Relaxed structures: CsK2Sb

Films of CsK2Sb with (110) faces were cut to different thicknesses. Each has the bulk's composition, and bare surfaces. The in-plane lattice was held at the bulk's, and all atoms relaxed.

CsK2Sb (Fm-3m), relaxed in HSE06 (VASP):
{"group": "Fm-3m", "cell": {"a": 8.685}, "sites": [["Cs", "4a", 0, 0, 0], ["K", "8c", 0.25, 0.25, 0.25], ["Sb", "4b", 0, 0, 0.5]]}

The (110) surface of CsK2Sb (Fm-3m), 6.0 Å film, relaxed in HSE06 (VASP):
8
Lattice="6.1412 0 0 0 8.6849 0 0 0 16.0242" pbc="T T F"
Cs 3.071 4.342 6.202
K 0 1.783 6.464
K 0 6.902 6.464
Sb 3.071 0 7.176
Sb 0 4.342 8.848
K 3.071 2.559 9.56
K 3.071 6.126 9.56
Cs 0 0 9.822

The (110) surface of CsK2Sb (Fm-3m), 6.0 Å film, relaxed in PBEsol (VASP):
8
Lattice="6.0483 0 0 0 8.5537 0 0 0 16.0242" pbc="T T F"
Cs 3.024 4.277 6.288
K 0 1.771 6.431
K 0 6.782 6.431
Sb 3.024 0 7.194
Sb 0 4.277 8.83
K 3.024 2.505 9.593
K 3.024 6.048 9.593
Cs 0 0 9.736

The (110) surface of CsK2Sb (Fm-3m), 6.0 Å film, relaxed in r2SCAN (VASP):
8
Lattice="6.1143 0 0 0 8.647 0 0 0 16.0242" pbc="T T F"
Cs 3.057 4.323 6.219
K 0 1.778 6.455
K 0 6.869 6.455
Sb 3.057 0 7.16
Sb 0 4.323 8.864
K 3.057 2.545 9.57
K 3.057 6.101 9.57
Cs 0 0 9.805

The (110) surface of CsK2Sb (Fm-3m), 9.1 Å film, relaxed in HSE06 (VASP):
12
Lattice="6.1412 0 0 0 8.6849 0 0 0 19.0484" pbc="T T F"
K 0 1.781 6.13
K 0 6.904 6.13
Sb 3.071 0 6.611
Cs 3.071 4.342 6.64
Cs 0 0 9.524
K 3.071 2.087 9.524
Sb 0 4.342 9.524
K 3.071 6.598 9.524
Sb 3.071 0 12.438
Cs 3.071 4.342 12.408
K 0 1.781 12.919
K 0 6.904 12.919

The (110) surface of CsK2Sb (Fm-3m), 9.1 Å film, relaxed in PBEsol (VASP):
12
Lattice="6.0483 0 0 0 8.5537 0 0 0 19.0484" pbc="T T F"
K 0 1.772 6.164
K 0 6.782 6.164
Sb 3.024 0 6.663
Cs 3.024 4.277 6.698
Cs 0 0 9.524
K 3.024 2.056 9.524
Sb 0 4.277 9.524
K 3.024 6.498 9.524
Sb 3.024 0 12.385
Cs 3.024 4.277 12.351
K 0 1.772 12.884
K 0 6.782 12.884

The (110) surface of CsK2Sb (Fm-3m), 9.1 Å film, relaxed in r2SCAN (VASP):
12
Lattice="6.1143 0 0 0 8.647 0 0 0 19.0484" pbc="T T F"
K 0 1.785 6.148
K 0 6.862 6.148
Sb 3.057 0 6.625
Cs 3.057 4.323 6.653
Cs 0 0 9.524
K 3.057 2.086 9.524
Sb 0 4.323 9.524
K 3.057 6.561 9.524
Sb 3.057 0 12.424
Cs 3.057 4.323 12.395
K 0 1.785 12.901
K 0 6.862 12.901

The (110) surface of CsK2Sb (Fm-3m), 12.1 Å film, relaxed in HSE06 (VASP):
16
Lattice="6.1412 0 0 0 8.6849 0 0 0 22.0726" pbc="T T F"
K 0 1.823 6.199
K 0 6.862 6.199
Cs 3.071 4.342 6.511
Sb 3.071 0 6.748
Sb 0 4.342 9.198
Cs 0 0 9.452
K 3.071 2.179 9.562
K 3.071 6.505 9.562
K 0 2.163 12.511
K 0 6.522 12.511
Cs 3.071 4.342 12.621
Sb 3.071 0 12.875
Sb 0 4.342 15.325
Cs 0 0 15.562
K 3.071 2.519 15.873
K 3.071 6.166 15.873

The (110) surface of CsK2Sb (Fm-3m), 12.1 Å film, relaxed in PBEsol (VASP):
16
Lattice="6.0483 0 0 0 8.5537 0 0 0 22.0726" pbc="T T F"
K 0 1.817 6.228
K 0 6.737 6.228
Cs 3.024 4.277 6.635
Sb 3.024 0 6.828
Sb 0 4.277 9.223
Cs 0 0 9.42
K 3.024 2.141 9.629
K 3.024 6.413 9.629
K 0 2.136 12.444
K 0 6.418 12.444
Cs 3.024 4.277 12.653
Sb 3.024 0 12.849
Sb 0 4.277 15.244
Cs 0 0 15.437
K 3.024 2.46 15.845
K 3.024 6.093 15.845

The (110) surface of CsK2Sb (Fm-3m), 12.1 Å film, relaxed in r2SCAN (VASP):
16
Lattice="6.1143 0 0 0 8.647 0 0 0 22.0726" pbc="T T F"
K 0 1.822 6.228
K 0 6.825 6.228
Cs 3.057 4.323 6.543
Sb 3.057 0 6.766
Sb 0 4.323 9.234
Cs 0 0 9.479
K 3.057 2.165 9.58
K 3.057 6.482 9.58
K 0 2.159 12.493
K 0 6.488 12.493
Cs 3.057 4.323 12.594
Sb 3.057 0 12.838
Sb 0 4.323 15.307
Cs 0 0 15.53
K 3.057 2.501 15.845
K 3.057 6.146 15.845
